Monoclinic FeCo4Ni8 from first principles

The starting structure is a calculated one from the Alexandria database (agm006050076).

We optimised the atoms and lattice with plane-wave PBEsol, keeping the symmetry. We then ran the hybrid HSE06 on the result. For comparison we relaxed it with the machine-learned potential SevenNet-l3i5 and r2SCAN.

Computing times, on virtual CPUs of a shared AMD EPYC server
Method | k-points | One run
PBEsol | 10×10×3 | 2.1 min on 2 CPUs
r2SCAN | 10×10×3 | 91 s on 2 CPUs
HSE06 | 10×10×3 | 2.9 min on 16 CPUs
HSE12 | 10×10×3 | 2 min on 16 CPUs
SevenNet-l3i5 | n/a | under 1 s on 1 CPU
PBEsol+DMFT (w2dynamics) | 10×10×4 | not given
One run is the wall time to compute the 13-atom cell from scratch, at fixed geometry with those k-points, plus any analysis of its bands, orbitals and charges, which differs between methods. DMFT's k-points and times are for primitive cells, which can have fewer atoms, and one run covers its bands and all the iterations of its loop.

HSE06 tends to make a metal's bands too wide and its moments too large, so a GGA is often nearer to measurement. The density of states is a broadened average over interpolated bands, and can be 20% or more from the value at the Fermi level itself. The spins were started parallel, and another order may lie lower.

The crystal is monoclinic (C2/m). Its primitive cell in extended XYZ format, in Å:
13
Lattice="3.8952 -1.7283 -0.0037 3.8952 1.7283 -0.0037 -0.829 0 10.0913" pbc="T T T"
Fe 0 0 0
Co 0.764 0 5.42
Co 6.197 0 4.664
Co 2.309 0 8.525
Co 4.652 0 1.559
Ni -0.016 0 7.772
Ni 6.977 0 2.312
Ni 1.53 0 3.119
Ni 5.431 0 6.965
Ni 2.325 0 0.774
Ni 4.636 0 9.31
Ni 3.089 0 6.209
Ni 3.873 0 3.875

Property | PBEsol | HSE06 | SevenNet-l3i5 | r2SCAN
Formation energy (eV/atom) | −0.012 | n/a | −0.025 | −0.029
Spin moment per atom (μB) | 1.10 | 1.31 | n/a | 1.21
Volume per atom (Å³) | 10.45 | n/a | 10.80 | 10.67
Bulk modulus (GPa) | 232 | n/a | 219 | n/a
Density of states within 0.4 eV of E_F (states/eV per atom) | 1.14 | 0.34 | n/a | 0.89
Shear modulus (GPa) | 118 | n/a | 98 | n/a
Debye temperature from elasticity (K) | 540 | n/a | 496 | n/a
Highest phonon at Γ (cm⁻¹) | 289 | n/a | 304 | n/a

It has no band gap in PBEsol, and the states at the Fermi level are mainly Ni d and Co d. It has none in HSE06 or HSE12 either. Dynamical mean-field theory (PBEsol+DMFT in w2dynamics; U = 7.3 eV and J = 0.88 eV on Co d; U = 6.6 eV and J = 0.82 eV on Fe d; U = 8.5 eV and J = 0.93 eV on Ni d) describes the paramagnet at 600 K. Such results depend on U and J. The paramagnet is a metal whose carriers scatter off the localised d electrons of Fe, so no mass enhancement is given. It has unscreened d moments of up to 2.2 μB.

At 0 K, PBEsol finds no imaginary vibration at the zone centre.